ScZr2PdCu2Al3 (Amm2)

The starting structure is a calculated one from the Open Quantum Materials Database.

We optimised the atoms and lattice with plane-wave r2SCAN in our DFT code, keeping the symmetry. For comparison we relaxed it with the hybrid HSE06 (our DFT code) and PBEsol (our DFT code).

Computing times, on virtual CPUs of a shared AMD EPYC server
Method | k-points | One run
r2SCAN (our DFT code) | 8×6×6 | 65 s on 1 CPU
PBEsol (our DFT code) | 8×6×6 | 56 s on 1 CPU
SCAN+rVV10 (VASP) | 8×6×6 | not given
r2SCAN+D3(BJ) (our DFT code) | 8×6×6 | 63 s on 1 CPU
HSEsol (our DFT code) | 8×6×6 | 1.9 min on 6 CPUs
HSE06 (our DFT code) | 8×6×6 | 86 s on 6 CPUs
One run is the wall time to compute the 9-atom cell from scratch, at fixed geometry with those k-points, plus any analysis of its bands, orbitals and charges, which differs between methods.

The resistivity is only the part that phonons cause in a perfect, ordered crystal, by the Boltzmann equation with harmonic phonons and no thermal expansion. In tests, half of 74 compounds measured 1.1 to 2 times r2SCAN's value, or 1.2 to 2.1 times PBEsol's, in part from their defects. A quarter measured more, carbides often several times as much, and a few about a third less than was computed. The mean over directions is the inverse of the mean conductivity, and is near a polycrystal's value. HSE06 tends to make a metal's bands too wide and its moments too large, so a GGA is often nearer to measurement. The density of states is a broadened average over interpolated bands, and can be 20% or more from the value at the Fermi level itself.

The crystal is orthorhombic (Amm2). Its primitive cell in POSCAR format:
ScZr2PdCu2Al3
1.0
4.0596 0 0
0 5.6753 3.3044
0 -5.6753 3.3044
Al Sc Cu Zr Pd
3 1 2 2 1
Direct
0.5 0.3301 0.3301
0.5 0.8244 0.5738
0.5 0.5738 0.8244
0 0.9979 0.9979
0.5 0.2421 0.91
0.5 0.91 0.2421
0 0.5752 0.1533
0 0.1533 0.5752
0 0.5819 0.5819

Property | r2SCAN | HSE06 | PBEsol
Formation energy (eV/atom) | −0.617 | −0.630 | −0.585
Volume per atom (Å³) | 16.92 | 17.02 | 16.60
Resistivity from phonons at 300 K (mean over directions), in μΩ cm | 45.4 | n/a | 51.2
Bulk modulus (GPa) | n/a | n/a | 128
Density of states at E_F (states/eV per atom) | 0.61 | 0.46 | 0.70
Shear modulus (GPa) | n/a | n/a | 61

It has no band gap in r2SCAN. It has none in HSEsol or HSE06 either.

At 0 K, r2SCAN finds no imaginary vibration in a supercell of 108 atoms.